Computed properties of ZrTa2WC4 (Cmmm)

ZrTa2WC4 was built from ZrTa2TiC4 (Cmmm; itself made from TaC by substitution) by replacing Ti by W.

VASP relaxed the cell in PBE, with PBE PAW potentials (C, Zr_sv, Ta_pv, W_sv), a 520 eV cutoff, Gaussian smearing of 0.1 eV. A copy was also relaxed with the machine-learned potential PET-OMat-S.

Computing times, on virtual CPUs of a shared server
Method | k-points | One run
PBE (VASP) | 7×7×11 | 4.7 min on 1 CPU
r2SCAN (VASP) | 7×7×11 | 4.6 min on 2 CPUs
PET-OMat-S | n/a | under 1 s on 1 CPU
One run is the wall time to compute the 8-atom cell from scratch, at fixed geometry with those k-points, plus any analysis of its bands, orbitals and charges, which differs between methods.

The density of states is a broadened average over interpolated bands, and can be 20% or more from the value at the Fermi level itself. The formation energy's elemental references include diamond-cubic C.

data_ZrTa2WC4
_symmetry_space_group_name_H-M 'Cmmm'
_symmetry_Int_Tables_number 65
_cell_length_a 6.364
_cell_length_b 8.996
_cell_length_c 3.184
_cell_angle_alpha 90
_cell_angle_beta 90
_cell_angle_gamma 90
loop_
_atom_site_label
_atom_site_fract_x
_atom_site_fract_y
_atom_site_fract_z
C1 0 0.2549 0
C2 0.2607 0 0.5
W1 0 0.5 0
Zr1 0 0 0
Ta1 0.25 0.25 0.5

Property | Method and value
Formation energy (eV/atom) | PBE gives −0.555, PET-OMat-S gives −0.545
Volume per atom (Å³) | PBE gives 11.39, PET-OMat-S gives 11.39
Bulk modulus (GPa) | PET-OMat-S gives 302
Density of states at E_F (states/eV per atom) | PBE gives 0.31

It has no band gap in PBE, and the states at the Fermi level are mainly Ta d and W d.

At 0 K, PET-OMat-S finds no imaginary vibration in a supercell of 16 atoms.